Relaxed structures: InGa2AlP4

Biaxial strain was applied to InGa2AlP4 in the (010) plane. Positive strain is tensile. Indices refer to the conventional cell of the ordered crystal (Pm). On the hexagonal axes of the simpler crystal in which Al and In aren't told apart, (010) is of the type {11-20}. The atoms and the rest of the lattice relaxed, so that the only stress is the imposed one.

InGa2AlP4 (Pm), relaxed in PBE (VASP):
{"group": "Pm", "cell": {"a": 6.88, "b": 3.97, "c": 6.89, "beta": 109.43}, "sites": [["Al", "1a", 0.4995, 0, 0.5001], ["Ga", "1a", 0.9998, 0, 0.9997], ["Ga", "1b", 0.5001, 0.5, 0.9994], ["In", "1b", 0.0009, 0.5, 0.4997], ["P", "1a", 0.3752, 0, 0.1259], ["P", "1a", 0.863, 0, 0.6356], ["P", "1b", 0.3913, 0.5, 0.6293], ["P", "1b", 0.8703, 0.5, 0.1103]]}

InGa2AlP4 (Pm), +0.5% biaxial strain in the (010) plane, relaxed in PBE (VASP):
{"group": "Pm", "cell": {"a": 6.914, "b": 3.959, "c": 6.924, "beta": 109.43}, "sites": [["Al", "1a", 0.5, 0, 0.5002], ["Ga", "1a", 0.9997, 0, 0.9992], ["Ga", "1b", 0.5001, 0.5, 0.9993], ["In", "1b", 0.0014, 0.5, 0.4993], ["P", "1a", 0.3749, 0, 0.1262], ["P", "1a", 0.8629, 0, 0.6357], ["P", "1b", 0.391, 0.5, 0.6296], ["P", "1b", 0.8699, 0.5, 0.1105]]}

InGa2AlP4 (Pm), +1% biaxial strain in the (010) plane, relaxed in PBE (VASP):
{"group": "Pm", "cell": {"a": 6.948, "b": 3.949, "c": 6.958, "beta": 109.43}, "sites": [["Al", "1a", 0.5005, 0, 0.5002], ["Ga", "1a", 0.9997, 0, 0.9988], ["Ga", "1b", 0.5003, 0.5, 0.9991], ["In", "1b", 0.0018, 0.5, 0.4989], ["P", "1a", 0.3747, 0, 0.1265], ["P", "1a", 0.8627, 0, 0.6359], ["P", "1b", 0.3907, 0.5, 0.6299], ["P", "1b", 0.8697, 0.5, 0.1108]]}

InGa2AlP4 (Pm), +1.5% biaxial strain in the (010) plane, relaxed in PBE (VASP):
{"group": "Pm", "cell": {"a": 6.983, "b": 3.939, "c": 6.993, "beta": 109.43}, "sites": [["Al", "1a", 0.501, 0, 0.5002], ["Ga", "1a", 0.9996, 0, 0.9984], ["Ga", "1b", 0.5004, 0.5, 0.999], ["In", "1b", 0.0021, 0.5, 0.4985], ["P", "1a", 0.3745, 0, 0.1268], ["P", "1a", 0.8626, 0, 0.636], ["P", "1b", 0.3904, 0.5, 0.6302], ["P", "1b", 0.8694, 0.5, 0.111]]}

InGa2AlP4 (Pm), +1.5% biaxial strain in the (010) plane, other dimensions held, relaxed in PBE (VASP):
{"group": "Pm", "cell": {"a": 6.983, "b": 3.97, "c": 6.993, "beta": 109.43}, "sites": [["Al", "1a", 0.5007, 0, 0.5005], ["Ga", "1a", 0.9994, 0, 0.9986], ["Ga", "1b", 0.5003, 0.5, 0.9991], ["In", "1b", 0.0016, 0.5, 0.499], ["P", "1a", 0.3748, 0, 0.1266], ["P", "1a", 0.8628, 0, 0.6357], ["P", "1b", 0.3906, 0.5, 0.6297], ["P", "1b", 0.8698, 0.5, 0.1109]]}
